TiOsRuSi (F-43m)

The starting structure is a calculated one from the Open Quantum Materials Database.

VASP relaxed the cell in r2SCAN, with PBE PAW potentials (Si, Ti_sv, Ru_pv, Os), a 450 eV cutoff, Gaussian smearing of 0.1 eV. A copy was also relaxed with PBEsol (Quantum ESPRESSO), the machine-learned potential PET-MAD-S 1.6 and the hybrid HSE06 (VASP).

Computing times, on virtual CPUs of a shared AMD EPYC server
Method | k-points | One run
r2SCAN (VASP) | 11×11×11 | not given
r2SCAN (GPAW) | 11×11×11 | not given
PBEsol (Quantum ESPRESSO) | 11×11×11 | 73 s on 2 CPUs
rSCAN (Quantum ESPRESSO) | 11×11×11 | 8.3 min on 4 CPUs
TASK (VASP) | 11×11×11 | not given
HSE06 (VASP) | 3×3×3 | not given
PET-MAD-S 1.6 | n/a | under 1 s on 1 CPU
One run is the wall time to compute the 4-atom cell from scratch, at fixed geometry with those k-points, plus any analysis of its bands, orbitals and charges, which differs between methods. Semilocal runs correct the energies, forces and stresses of HSE06 (VASP) for a coarse k-mesh, and a single run's time leaves them out.

The density of states is a broadened average over interpolated bands, and can be 20% or more from the value at the Fermi level itself.

{"space_group": "F-43m (No. 216)", "abc_angstrom": [5.989, 5.989, 5.989], "angles": [90, 90, 90], "sites": [["Si", "4b", 0, 0, 0.5], ["Ti", "4a", 0, 0, 0], ["Ru", "4c", 0.25, 0.25, 0.25], ["Os", "4d", 0.25, 0.25, 0.75]]}

Property | Method and value
Formation energy (eV/atom) | r2SCAN gives −0.851, PBEsol gives −0.787, PET-MAD-S 1.6 gives −0.850, HSE06 gives −1.046
Bulk modulus (GPa) | PBEsol gives 282, PET-MAD-S 1.6 gives 233
Density of states within 0.4 eV of E_F (states/eV per atom) | PBEsol gives 0.06
Shear modulus (GPa) | PBEsol gives 144, PET-MAD-S 1.6 gives 129

At 0 K, PBEsol finds no imaginary vibration at the zone centre.